Relaxed structures: TiO2

In TiO2, every Ti atom was replaced by Si, Zr or Hf. Each began in the structure of TiO2, and the atoms and the lattice relaxed within its symmetry.

TiO2 (I41/amd), relaxed in SCAN (VASP):
{"group": "I4_1/amd", "origin": 2, "cell": {"a": 3.784, "c": 9.562}, "sites": [["O", "8e", 0, 0.25, 0.1673], ["Ti", "4b", 0, 0.25, 0.375]]}

SiO2 (I41/amd), relaxed in rev-vdW-DF2 (CP2K):
{"group": "I4_1/amd", "origin": 2, "cell": {"a": 3.517, "c": 8.505}, "sites": [["O", "8e", 0, 0.25, 0.1672], ["Si", "4b", 0, 0.25, 0.375]]}

ZrO2 (I41/amd), relaxed in rev-vdW-DF2 (CP2K):
{"group": "I4_1/amd", "origin": 2, "cell": {"a": 4.031, "c": 10.763}, "sites": [["O", "8e", 0, 0.25, 0.0762], ["Zr", "4a", 0, 0.25, 0.875]]}

HfO2 (I41/amd), relaxed in rev-vdW-DF2 (CP2K):
{"group": "I4_1/amd", "origin": 2, "cell": {"a": 3.983, "c": 10.455}, "sites": [["Hf", "4b", 0, 0.25, 0.375], ["O", "8e", 0, 0.25, 0.1721]]}

ZrO2 (I41/amd), held on the lattice of TiO2, relaxed in SCAN (VASP):
{"group": "I4_1/amd", "origin": 2, "cell": {"a": 3.784, "c": 9.562}, "sites": [["O", "8e", 0, 0.25, 0.1625], ["Zr", "4b", 0, 0.25, 0.375]]}

ZrO2 (I41/amd), held on the lattice of TiO2, relaxed in rev-vdW-DF2 (CP2K):
{"group": "I4_1/amd", "origin": 2, "cell": {"a": 3.802, "c": 9.576}, "sites": [["O", "8e", 0, 0.25, 0.1618], ["Zr", "4b", 0, 0.25, 0.375]]}
